Relaxed structures: YGa3

One point defect at a time was put into YGa3: Y-on-Ga antisite (10-fold site); He interstitial. The perfect cell has 36 atoms. Its lattice was held, and the atoms relaxed.

YGa3 (C2/m), relaxed in r2SCAN:
{"group": "C2/m", "cell": {"a": 10.81, "b": 6.241, "c": 7.697, "beta": 117.91}, "sites": [["Ga", "2b", 0, 0.5, 0], ["Ga", "4e", 0.25, 0.25, 0], ["Ga", "4i", 0.199, 0.5, 0.673], ["Ga", "8j", 0.0129, 0.2882, 0.326], ["Y", "2a", 0, 0, 0], ["Y", "4i", 0.2144, 0, 0.6443]]}

YGa3 (C2/m), relaxed in PBEsol:
{"group": "C2/m", "cell": {"a": 10.65, "b": 6.149, "c": 7.677, "beta": 117.54}, "sites": [["Ga", "2b", 0, 0.5, 0], ["Ga", "4e", 0.25, 0.25, 0], ["Ga", "4i", 0.2022, 0.5, 0.6719], ["Ga", "8j", 0.0153, 0.2827, 0.3279], ["Y", "2a", 0, 0, 0], ["Y", "4i", 0.2159, 0, 0.6489]]}

A neutral Y-on-Ga antisite (10-fold site) in YGa3 (C2/m), 36-atom cell, relaxed in r2SCAN:
36
Lattice="0 3.6033 -6.8012 0 -7.2065 -6.8012 -9.3615 -5.4049 0" pbc="T T T"
Ga -4.703 -6.31 -13.534
Y -9.241 -9.055 -13.234
Ga -4.494 -4.669 -11.368
Ga -0.001 -1.407 -11.376
Ga -1.817 -4.727 -11.272
Y -6.306 -7.211 -11.17
Y -9.323 -8.835 -9.293
Y -6.212 -3.595 -9.242
Ga -4.428 -6.197 -9.052
Ga -1.356 -0.681 -9.056
Ga -6.292 -9.309 -9.024
Ga -8.072 -6.034 -9.041
Ga -3.093 -3.9 -9.034
Y -1.527 -6.395 -8.817
Y -6.304 -7.186 -6.863
Ga -4.604 -4.561 -6.871
Y -3.15 -1.761 -6.859
Ga -1.579 0.951 -6.875
Ga -7.8 -9.903 -6.816
Ga -7.694 -4.435 -6.847
Ga -1.446 -4.338 -6.782
Ga -6.237 -1.802 -6.82
Ga -0.042 -1.838 -6.838
Ga -3.179 -7.477 -6.691
Ga -4.911 -2.862 -4.67
Ga -8.037 -8.164 -4.584
Y -9.29 -5.39 -4.608
Ga -6.218 -5.163 -4.59
Ga -1.366 -2.762 -4.611
Ga -7.484 -2.886 -4.508
Ga -3.115 0.22 -4.54
Y -3.112 -5.406 -4.418
Y -3.289 -1.95 -2.456
Ga -7.73 -4.396 -2.198
Ga -4.993 -4.41 -2.242
Ga -0.063 -1.908 -2.243

A neutral Y-on-Ga antisite (10-fold site) in YGa3 (C2/m), 36-atom cell, relaxed in PBEsol:
36
Lattice="0 3.5499 -6.8069 0 -7.0997 -6.8069 -9.2228 -5.3248 0" pbc="T T T"
Ga -4.638 -6.22 -13.554
Y -9.118 -8.921 -13.267
Ga -4.459 -4.576 -11.381
Ga -0.008 -1.417 -11.376
Ga -1.777 -4.632 -11.285
Y -6.213 -7.106 -11.208
Y -9.187 -8.708 -9.271
Y -6.114 -3.551 -9.217
Ga -4.389 -6.126 -9.068
Ga -7.916 -5.976 -9.058
Ga -3.049 -3.807 -9.052
Ga -1.357 -0.694 -9.068
Ga -6.192 -9.139 -9.042
Y -1.488 -6.295 -8.864
Y -6.208 -7.084 -6.868
Ga -4.533 -4.495 -6.863
Y -3.096 -1.738 -6.858
Ga -1.551 0.931 -6.874
Ga -7.693 -9.76 -6.823
Ga -7.599 -4.386 -6.848
Ga -1.448 -4.302 -6.786
Ga -6.142 -1.77 -6.822
Ga -0.033 -1.791 -6.844
Ga -3.126 -7.308 -6.711
Ga -4.813 -2.797 -4.658
Ga -7.886 -8.031 -4.582
Y -9.161 -5.309 -4.615
Ga -6.127 -5.124 -4.582
Ga -1.37 -2.703 -4.605
Ga -7.403 -2.834 -4.504
Ga -3.076 0.188 -4.542
Y -3.065 -5.321 -4.43
Y -3.229 -1.912 -2.426
Ga -4.882 -4.36 -2.25
Ga -7.624 -4.359 -2.21
Ga -0.041 -1.863 -2.248

A neutral He interstitial in YGa3 (C2/m), 36-atom cell, relaxed in r2SCAN:
37
Lattice="0 3.6033 -6.8012 0 -7.2065 -6.8012 -9.3615 -5.4049 0" pbc="T T T"
Ga -1.787 -4.81 -11.563
Ga -9.238 -6.864 -11.53
Ga -4.402 -4.63 -11.413
Y -6.228 -7.201 -11.235
He -1.587 -2.761 -10.314
Y -9.276 -9.048 -9.269
Y -6.252 -3.598 -9.285
Ga -6.229 -9.276 -9.083
Ga -8.055 -6.169 -9.093
Ga -4.462 -6.221 -9.073
Ga -1.804 -6.138 -9.101
Ga -3.26 -3.947 -8.965
Ga -1.321 -0.652 -9.02
Ga -7.717 -9.916 -6.873
Ga -9.358 -7.223 -6.866
Ga -7.798 -4.504 -6.862
Ga -1.553 -4.502 -6.852
Ga -6.244 -1.795 -6.859
Y -3.127 -1.822 -6.882
Ga -1.534 0.87 -6.878
Y -6.239 -7.207 -6.849
Ga -3.123 -7.163 -6.849
Ga -4.771 -4.494 -6.839
Ga -8.023 -8.2 -4.643
Ga -6.257 -5.12 -4.626
Ga -7.549 -2.839 -4.648
Ga -4.921 -2.82 -4.646
Ga -1.319 -2.849 -4.626
Ga -3.157 0.211 -4.642
Y -9.353 -5.411 -4.442
Y -3.218 -5.339 -4.438
Y -3.12 -1.796 -2.464
Ga -9.33 -7.437 -2.275
Ga -7.566 -4.369 -2.27
Ga -4.943 -4.348 -2.262
Y -9.357 -5.387 -0.05
Ga -4.665 -2.693 -0.044

A neutral He interstitial in YGa3 (C2/m), 36-atom cell, relaxed in PBEsol:
37
Lattice="0 3.5499 -6.8069 0 -7.0997 -6.8069 -9.2228 -5.3248 0" pbc="T T T"
Ga -1.744 -4.726 -11.563
Ga -9.109 -6.782 -11.528
Ga -4.376 -4.55 -11.412
Y -6.138 -7.091 -11.279
He -1.559 -2.733 -10.313
Y -6.16 -3.546 -9.26
Y -9.151 -8.906 -9.249
Ga -6.137 -9.102 -9.101
Ga -7.896 -6.09 -9.109
Ga -4.434 -6.147 -9.093
Ga -1.742 -6.077 -9.12
Ga -3.21 -3.872 -8.983
Ga -1.318 -0.658 -9.046
Ga -7.608 -9.768 -6.884
Ga -9.216 -7.121 -6.865
Y -6.147 -7.1 -6.852
Ga -3.082 -7.05 -6.862
Ga -7.688 -4.436 -6.868
Ga -1.53 -4.434 -6.856
Ga -6.151 -1.768 -6.865
Y -3.076 -1.794 -6.902
Ga -1.511 0.858 -6.886
Ga -4.692 -4.427 -6.839
Ga -7.872 -8.062 -4.632
Ga -6.163 -5.079 -4.62
Ga -7.467 -2.777 -4.64
Ga -4.809 -2.757 -4.64
Ga -1.339 -2.773 -4.62
Ga -3.105 0.164 -4.639
Y -9.211 -5.329 -4.478
Y -3.155 -5.269 -4.466
Y -3.077 -1.77 -2.433
Ga -9.198 -7.286 -2.284
Ga -7.49 -4.322 -2.284
Ga -4.84 -4.301 -2.277
Ga -4.586 -2.651 -0.042
Y 0 0.019 -0.041
